Monoclinic Sb6SSe4Te4 from first principles

The starting structure is that of Sb2Te3 (R-3m), with 1/9 of the Te replaced by S and 4/9 of the Te replaced by Se in one ordered arrangement.

How was it computed?
The geometry is from r2SCAN+D3(BJ) (our DFT code, 500 eV cutoff) under symmetry constraints. Single-point runs followed with r2SCAN+D3(BJ)+SOC (our DFT code). Values from rVV10 (our DFT code) follow a separate relaxation.

Computing times, on virtual CPUs of a shared Intel Xeon (Granite Rapids) server
Method | k-points | One run
r2SCAN+D3(BJ) (our DFT code) | 4×4×3 | 90 s on 6 CPUs
r2SCAN+D3(BJ) (VASP) | 4×4×3 | not given
rVV10 (our DFT code) | 4×4×3 | 1.7 min on 4 CPUs
r2SCAN+D3(BJ)+SOC (our DFT code) | 4×4×3 | 7.3 min on 6 CPUs
HSE06@PBE (GPAW) | 2×2×2 | not given
One run is the wall time to compute the 15-atom cell from scratch, at fixed geometry with those k-points, plus any analysis of its bands, orbitals and charges, which differs between methods.

The formation energy's elemental references include the S8 molecule.

Where are the atoms?
The crystal is monoclinic (Cm). Its primitive cell in extended XYZ format, in Å:
15
Lattice="3.575 -6.187 -0.0014 3.575 6.187 -0.0014 -2.3877 0 9.9683" pbc="T T T"
S -2.32 0 9.779
Se 3.574 -2.045 6.645
Se 3.559 -2.049 0
Se 3.574 2.045 6.645
Se 3.559 2.049 0
Sb 2.484 0 8.127
Sb 2.39 0 1.739
Sb 2.306 4.159 8.164
Sb 2.37 4.12 1.768
Sb 2.306 -4.159 8.164
Sb 2.37 -4.12 1.768
Te 4.721 0 3.518
Te 0.02 0 6.409
Te 1.211 -2.11 3.515
Te 1.211 2.11 3.515

What does the calculation predict?
Property | Method and value
Band gap (eV) | r2SCAN+D3(BJ) gives 0.38, rVV10 gives 0.19, r2SCAN+D3(BJ)+SOC gives 0.14
Formation energy (eV/atom) | r2SCAN+D3(BJ) gives −0.223, rVV10 gives −0.216
Volume per atom (Å³) | r2SCAN+D3(BJ) gives 29.39, rVV10 gives 30.56
Harmonic-mean electron mass (m_e) | r2SCAN+D3(BJ) gives 0.191

In r2SCAN+D3(BJ) the gap is direct.

What is known of its stability?
At 0 K, the machine-learned potential PET-MAD-S 1.6+D3(BJ) finds no imaginary vibration in a supercell of 60 atoms.